Relaxed structures: CrRh

Films of CrRh with (110) faces were cut to different thicknesses. Each has the bulk's composition, and bare surfaces. Indices refer to the conventional cell of the ordered crystal (P4/mmm). On the cubic axes of the simpler crystal in which Cr and Rh aren't told apart, (110) is of the type {100}. The in-plane lattice was held at the bulk's, and all atoms relaxed.

The (110) surface of CrRh (P4/mmm), 5.5 Å film, spin-polarized, relaxed in r2SCAN:
6
Lattice="3.6551 0 0 0 3.7138 0 0 0 16.6976" pbc="T T F"
Cr 0 1.857 6.265
Rh 1.828 0 6.409
Cr 0 0 8.349
Rh 1.828 1.857 8.349
Rh 1.828 0 10.289
Cr 0 1.857 10.432

The (110) surface of CrRh (P4/mmm), 5.5 Å film, spin-polarized, relaxed in PBEsol (doubtful):
6
Lattice="3.6381 0 0 0 3.697 0 0 0 16.6976" pbc="T T F"
Rh 1.819 0 6.482
Cr 0 1.849 6.59
Cr 0 0 8.349
Rh 1.819 1.849 8.349
Cr 0 1.849 10.107
Rh 1.819 0 10.216

The (110) surface of CrRh (P4/mmm), 7.4 Å film, spin-polarized, relaxed in r2SCAN:
8
Lattice="3.6551 0 0 0 3.7138 0 0 0 18.5464" pbc="T T F"
Cr 0 1.857 6.134
Rh 1.828 0 6.345
Cr 0 0 8.252
Rh 1.828 1.857 8.269
Rh 1.828 0 10.278
Cr 0 1.857 10.294
Rh 1.828 1.857 12.202
Cr 0 0 12.412

The (110) surface of CrRh (P4/mmm), 7.4 Å film, spin-polarized, relaxed in PBEsol (doubtful):
8
Lattice="3.6381 0 0 0 3.697 0 0 0 18.5464" pbc="T T F"
Rh 1.819 0 6.483
Cr 0 1.849 6.578
Cr 0 0 8.293
Rh 1.819 1.849 8.356
Rh 1.819 0 10.19
Cr 0 1.849 10.253
Cr 0 0 11.968
Rh 1.819 1.849 12.063

The (110) surface of CrRh (P4/mmm), 9.2 Å film, spin-polarized, relaxed in r2SCAN:
10
Lattice="3.6551 0 0 0 3.7138 0 0 0 20.3952" pbc="T T F"
Cr 0 1.857 6.069
Rh 1.828 0 6.264
Cr 0 0 8.167
Rh 1.828 1.857 8.192
Rh 1.828 0 10.198
Cr 0 1.857 10.198
Cr 0 0 12.228
Rh 1.828 1.857 12.203
Rh 1.828 0 14.131
Cr 0 1.857 14.326

The (110) surface of CrRh (P4/mmm), 9.2 Å film, spin-polarized, relaxed in PBEsol (doubtful):
10
Lattice="3.6381 0 0 0 3.697 0 0 0 20.3952" pbc="T T F"
Rh 1.819 0 6.435
Cr 0 1.849 6.567
Cr 0 0 8.304
Rh 1.819 1.849 8.331
Rh 1.819 0 10.198
Cr 0 1.849 10.198
Cr 0 0 12.091
Rh 1.819 1.849 12.064
Cr 0 1.849 13.828
Rh 1.819 0 13.96

The (110) surface of CrRh (P4/mmm), 11.1 Å film, spin-polarized, relaxed in r2SCAN:
12
Lattice="3.6551 0 0 0 3.7138 0 0 0 22.2439" pbc="T T F"
Cr 0 1.857 5.976
Rh 1.828 0 6.179
Cr 0 0 8.08
Rh 1.828 1.857 8.116
Rh 1.828 0 10.124
Cr 0 1.857 10.109
Cr 0 0 12.135
Rh 1.828 1.857 12.12
Rh 1.828 0 14.128
Cr 0 1.857 14.164
Rh 1.828 1.857 16.065
Cr 0 0 16.268

The (110) surface of CrRh (P4/mmm), 11.1 Å film, spin-polarized, relaxed in PBEsol (doubtful):
12
Lattice="3.6381 0 0 0 3.697 0 0 0 22.2439" pbc="T T F"
Rh 1.819 0 6.441
Cr 0 1.849 6.523
Cr 0 0 8.313
Rh 1.819 1.849 8.326
Rh 1.819 0 10.189
Cr 0 1.849 10.168
Cr 0 0 12.076
Rh 1.819 1.849 12.055
Rh 1.819 0 13.918
Cr 0 1.849 13.931
Cr 0 0 15.721
Rh 1.819 1.849 15.803
